Relaxed structures: ZnHgSe2

In ZnHgSe2, every Zn atom was replaced by Mg or Cd. Each began in the structure of ZnHgSe2, and the atoms and the lattice relaxed within its symmetry.

MgHgSe2 (P-4m2), relaxed in LDA (VASP):
{"group": "P-4m2", "cell": {"a": 4.267, "c": 5.869}, "sites": [["Hg", "1c", 0.5, 0.5, 0.5], ["Mg", "1a", 0, 0, 0], ["Se", "2g", 0, 0.5, 0.763]]}

CdHgSe2 (P-4m2), held on the lattice of ZnHgSe2, relaxed in LDA (VASP):
{"group": "P-4m2", "cell": {"a": 4.099, "c": 5.892}, "sites": [["Cd", "1a", 0, 0, 0], ["Hg", "1c", 0.5, 0.5, 0.5], ["Se", "2g", 0, 0.5, 0.7539]]}
